Monoclinic Ba4TeSe3S4 from first principles

Ba4TeSe3S4 was derived from BaSeS (Cmcm) by replacing 25% of the Se by Te in an ordered pattern.

Method
r2SCAN+D3(BJ): meta-GGA DFT (VASP), gave the structure
HSE06+D3: hybrid DFT (VASP), relaxed for itself
rev-vdW-DF2: plane-wave DFT (VASP), relaxed for itself

Computing times, on virtual CPUs of a shared Intel Xeon server
Method | k-points | One run
r2SCAN+D3(BJ) (VASP) | 5×5×3 | not given
r2SCAN+D3(BJ) (GPAW) | 5×5×3 | 4.9 min on 8 CPUs
rev-vdW-DF2 (VASP) | 5×5×3 | not given
SCAN+rVV10 (VASP) | 5×5×3 | not given
HSE06+D3 (VASP) | 3×3×2 | not given
One run is the wall time to compute the 12-atom cell from scratch, at fixed geometry with those k-points, plus any analysis of its bands, orbitals and charges, which differs between methods. Semilocal runs correct the energies, forces and stresses of HSE06+D3 (VASP) for a coarse k-mesh, and a single run's time leaves them out.

Spin-orbit coupling is left out of the properties listed below, though the crystal holds Te. The formation energy's elemental references include the S8 molecule. HSE06+D3 (VASP): In tests on layered crystals, this functional mostly had a layer's own lattice within 1%, but put the layers 2 to 3% too far apart. The HSE06+D3 k-mesh is coarse, which can put its gap about 0.05 eV off. The k-mesh alone changes the proportions of a cell here by 10.5%, so axial ratios and single lattice constants are uncertain by about that much.

Properties
Band gap (eV): r2SCAN+D3(BJ) gives 1.07, HSE06+D3 gives 1.75, rev-vdW-DF2 gives 0.59
Formation energy (eV/atom): r2SCAN+D3(BJ) gives −1.633, rev-vdW-DF2 gives −1.471
Volume per atom (Å³): r2SCAN+D3(BJ) gives 31.13, HSE06+D3 gives 31.37, rev-vdW-DF2 gives 30.75
Harmonic-mean electron mass (m_e): r2SCAN+D3(BJ) gives 0.865, rev-vdW-DF2 gives 0.668

In r2SCAN+D3(BJ) the gap is indirect; the valence edge is mainly Se p, S p and Te p.

Structure
The crystal is monoclinic (Cm). Its primitive cell in POSCAR format:
Ba4TeSe3S4
1.0
-4.3972 -0.005 4.3759
4.3972 0.005 4.3759
2.2094 9.7107 0
S Te Se Ba
4 1 3 4
Direct
0.2833 0.9667 0.6293
0.7796 0.4704 0.6164
0.2143 0.5281 0.3754
0.7219 0.0357 0.3754
0.3477 0.9023 0.8874
0.838 0.412 0.8494
0.1626 0.5941 0.1408
0.6559 0.0874 0.1408
0.1971 0.0529 0.2868
0.6937 0.5563 0.2813
0.3029 0.447 0.7086
0.803 0.9471 0.7086